Tetragonal Sr2Mg3InAg2 from first principles

Sr2Mg3InAg2 was modelled from SrMg2Ag (P4/mmm; itself made from MgAg by substitution) by replacing 25% of the Mg by In in an ordered pattern.

We optimised the atoms and lattice with plane-wave PBEsol in our DFT code, keeping the symmetry. We then ran r2SCAN (our DFT code) on the result. For comparison we relaxed it with the machine-learned potential MACE-MPA-0.

Computing times, on virtual CPUs of a shared Intel Xeon (Granite Rapids) server
Method | k-points | One run
PBEsol (our DFT code) | 8×8×8 | 48 s on 1 CPU
r2SCAN (our DFT code) | 8×8×8 | 2.7 min on 1 CPU
MACE-MPA-0 | n/a | under 1 s on 1 CPU
One run is the wall time to compute the 8-atom cell from scratch, at fixed geometry with those k-points, plus any analysis of its bands, orbitals and charges, which differs between methods.

A machine-learned potential finds that this structure, once disturbed, distorts and gains at least 9 meV per atom. The density of states is a broadened average over interpolated bands, and can be 20% or more from the value at the Fermi level itself.

The crystal is tetragonal, I4mm (No. 107), with a = 4.921 Å, c = 16.505 Å. Its sites are In 2a (0, 0, 0.0989); Mg 2a (0, 0, 0.5913), 2a (0, 0, 0.4049), 2a (0, 0, 0.9105); Sr 4b (0, 1/2, 0.2461); Ag 4b (0, 1/2, 0.0011).

Property | PBEsol | MACE-MPA-0 | r2SCAN
Formation energy (eV/atom) | −0.143 | −0.140 | n/a
Volume per atom (Å³) | 24.98 | 26.54 | n/a
Density of states within 0.4 eV of E_F (states/eV per atom) | 0.55 | n/a | 0.50

It has no band gap in PBEsol. Local-orbital PBE in the program CP2K has no result, as it failed a test of convergence.

At 0 K, MACE-MPA-0 finds a vibration that is very soft or unstable.